Relaxed structures: CaH2

Films of CaH2 with (010) faces were cut to different thicknesses. Each has the bulk's composition, and bare surfaces. The in-plane lattice was held at the bulk's, and all atoms relaxed.

The (010) surface of CaH2 (Pnma), 7.1 Å film, relaxed in PBEsol (Quantum ESPRESSO):
24
Lattice="6.6773 0 0 0 5.8053 0 0 0 18.2939" pbc="T T F"
H 4.056 2.132 6.181
H 5.96 5.034 6.181
Ca 6.117 1.438 6.618
Ca 3.899 4.341 6.618
H 1.258 2.733 6.74
H 2.081 5.635 6.74
H 4.576 0.158 8.227
Ca 2.641 1.525 8.155
H 5.44 3.06 8.227
Ca 0.698 4.428 8.155
H 0.495 0.838 8.351
H 2.844 3.741 8.351
H 3.833 2.064 9.942
H 6.183 4.967 9.942
Ca 5.979 1.378 10.139
H 1.237 2.745 10.067
Ca 4.037 4.28 10.139
H 2.102 5.648 10.067
H 4.597 0.17 11.554
H 5.419 3.072 11.554
Ca 2.778 1.465 11.676
Ca 0.56 4.367 11.676
H 0.717 0.771 12.112
H 2.621 3.674 12.112
